Relaxed structures: BaTiO3

Biaxial strain was applied to BaTiO3 in the (001) plane. Positive strain is tensile. The atoms and the rest of the lattice relaxed, so that the only stress is the imposed one.

BaTiO3 (Pm-3m), -3% biaxial strain in the (001) plane, relaxed in PBEsol (Quantum ESPRESSO):
{"group": "P4/mmm", "cell": {"a": 3.859, "c": 4.07}, "sites": [["Ba", "1d", 0.5, 0.5, 0.5], ["O", "1b", 0, 0, 0.5], ["O", "2f", 0, 0.5, 0], ["Ti", "1a", 0, 0, 0]]}

BaTiO3 (Pm-3m), -4.5% biaxial strain in the (001) plane, relaxed in PBEsol (Quantum ESPRESSO):
{"group": "P4/mmm", "cell": {"a": 3.799, "c": 4.122}, "sites": [["Ba", "1d", 0.5, 0.5, 0.5], ["O", "1b", 0, 0, 0.5], ["O", "2f", 0, 0.5, 0], ["Ti", "1a", 0, 0, 0]]}

BaTiO3 (Pm-3m), -4.5% biaxial strain in the (001) plane, other dimensions held, relaxed in PBEsol (Quantum ESPRESSO):
{"group": "P4/mmm", "cell": {"a": 3.799, "c": 3.979}, "sites": [["Ba", "1d", 0.5, 0.5, 0.5], ["O", "1b", 0, 0, 0.5], ["O", "2f", 0, 0.5, 0], ["Ti", "1a", 0, 0, 0]]}
